Relaxed structures: La3GaAl3

In La3GaAl3, one La atom in 12 (14-fold site) was replaced by Ba or Ce. All runs used one cell of 28 atoms, in which the atoms and the lattice relaxed.

La3GaAl3 (P-1), relaxed in r2SCAN (doubtful: the cells may differ in a second way, such as a distortion that only some of them made, so their differences needn't come from the stated change):
{"group": "P-1", "cell": {"a": 4.729, "b": 6.06, "c": 14.183, "alpha": 92.37, "beta": 99.59, "gamma": 112.93}, "sites": [["Al", "2i", 0.0776, 0.7037, 0.4518], ["Al", "2i", 0.3313, 0.9005, 0.7617], ["Al", "2i", 0.454, 0.8438, 0.0639], ["Ga", "2i", 0.3761, 0.1389, 0.6127], ["La", "2i", 0.0549, 0.317, 0.7938], ["La", "2i", 0.1773, 0.2603, 0.0952], ["La", "2i", 0.3262, 0.263, 0.3895]]}

La3GaAl3 (P-1), relaxed in PBEsol (doubtful: the cells may differ in a second way, such as a distortion that only some of them made, so their differences needn't come from the stated change):
{"group": "P-1", "cell": {"a": 4.719, "b": 5.932, "c": 13.775, "alpha": 101.4, "beta": 90.04, "gamma": 113.4}, "sites": [["Al", "2i", 0.3786, 0.7576, 0.445], ["Al", "2i", 0.384, 0.7681, 0.9447], ["Al", "2i", 0.4258, 0.8513, 0.7607], ["Ga", "2i", 0.2294, 0.4592, 0.6174], ["La", "2i", 0.0736, 0.1469, 0.3924], ["La", "2i", 0.0754, 0.1517, 0.8989], ["La", "2i", 0.267, 0.5336, 0.1981]]}

La3GaAl3 (P-1), relaxed in r2SCAN+SOC (doubtful: the cells may differ in a second way, such as a distortion that only some of them made, so their differences needn't come from the stated change):
{"group": "P-1", "cell": {"a": 4.727, "b": 6.063, "c": 14.188, "alpha": 80.32, "beta": 80.41, "gamma": 67.09}, "sites": [["Al", "2i", 0.3739, 0.7044, 0.548], ["Al", "2i", 0.3902, 0.1555, 0.0642], ["Al", "2i", 0.4313, 0.8988, 0.2382], ["Ga", "2i", 0.2371, 0.1379, 0.3874], ["La", "2i", 0.0625, 0.2642, 0.6107], ["La", "2i", 0.0827, 0.739, 0.0947], ["La", "2i", 0.2606, 0.6849, 0.793]]}

Ba substituting for La (14-fold site) in La3GaAl3 (P-1), 1 in 12, relaxed in r2SCAN (doubtful: the cells may differ in a second way, such as a distortion that only some of them made, so their differences needn't come from the stated change):
28
Lattice="-5.9227 2.2539 -0.1332 5.924 6.7646 0.1325 -0.3441 -2.2543 -14.3234" pbc="T T T"
La -2.068 2.264 -13.369
Al 0.389 0.027 -13.178
Al 0.409 4.484 -13.175
La 3.892 4.509 -13.224
La -4.79 0.013 -11.1
Al -1.3 0.087 -11.129
Al -1.272 4.43 -11.118
La 1.191 2.246 -10.954
Ga 0.134 0.027 -8.868
La -2.375 2.245 -8.842
Ga 0.042 4.47 -8.808
Ba 3.473 4.521 -8.757
Al 0.855 2.226 -7.669
Al 0.849 6.79 -7.691
Al -1.279 0.051 -6.585
Al -1.362 4.46 -6.557
La -3.938 2.235 -5.671
La 1.947 4.522 -5.535
Ga -0.499 2.257 -5.389
Ga -0.55 6.768 -5.428
Al 1.047 2.247 -3.257
La -1.495 4.505 -3.329
Al 1.012 6.767 -3.287
La 4.426 6.768 -3.189
La -4.131 2.248 -1.107
Al -0.612 2.256 -1.148
Al -0.608 6.762 -1.15
La 1.813 4.512 -1.025

Ba substituting for La (14-fold site) in La3GaAl3 (P-1), 1 in 12, relaxed in PBEsol (doubtful: the cells may differ in a second way, such as a distortion that only some of them made, so their differences needn't come from the stated change):
28
Lattice="-5.5797 2.3033 0.1958 5.5775 6.904 -0.1972 0.4647 -2.3004 -13.9634" pbc="T T T"
La 4.433 4.596 -13.272
La -1.174 2.312 -13.096
Al 1.172 0.02 -12.804
Al 1.198 4.585 -12.788
Al -0.628 0.077 -10.885
Al -0.594 4.531 -10.866
La 1.714 2.286 -10.693
La -3.908 0.025 -10.531
Ba 3.786 4.615 -8.991
La -1.712 2.288 -8.682
Ga 0.61 0.029 -8.51
Ga 0.538 4.571 -8.452
Al 1.541 2.282 -7.471
Al 1.542 6.928 -7.495
Al -1.241 0.023 -6.423
Al -1.275 4.579 -6.413
Ga -0.261 2.299 -5.411
La 2.055 4.613 -5.351
Ga -0.267 6.912 -5.42
La -3.503 2.294 -5.14
La 4.388 6.897 -3.383
Al 1.165 2.303 -3.169
La -1.193 4.608 -3.2
Al 1.166 6.907 -3.173
Al -0.543 2.308 -1.147
Al -0.521 6.902 -1.136
La 1.79 4.602 -0.916
La -3.802 2.307 -0.687

Ba substituting for La (14-fold site) in La3GaAl3 (P-1), 1 in 12, relaxed in r2SCAN+SOC (doubtful: the cells may differ in a second way, such as a distortion that only some of them made, so their differences needn't come from the stated change):
28
Lattice="-5.9247 2.252 -0.1415 5.9259 6.7587 0.1409 -0.3641 -2.2525 -14.33" pbc="T T T"
La -2.09 2.262 -13.371
Al 0.369 0.027 -13.187
Al 0.39 4.481 -13.184
La 3.873 4.505 -13.219
La -4.806 0.014 -11.115
Al -1.316 0.086 -11.133
Al -1.287 4.426 -11.122
La 1.178 2.243 -10.962
Ga 0.126 0.027 -8.874
La -2.387 2.244 -8.846
Ga 0.035 4.467 -8.816
Ba 3.464 4.516 -8.749
Al 0.844 2.224 -7.671
Al 0.841 6.785 -7.695
Al -1.284 0.052 -6.589
Al -1.365 4.455 -6.561
La -3.944 2.233 -5.677
La 1.942 4.518 -5.532
Ga -0.506 2.254 -5.391
Ga -0.557 6.762 -5.43
Al 1.038 2.246 -3.259
La -1.504 4.502 -3.33
Al 1.005 6.761 -3.288
La 4.42 6.761 -3.182
La -4.136 2.246 -1.121
Al -0.619 2.254 -1.148
Al -0.614 6.756 -1.149
La 1.81 4.508 -1.029
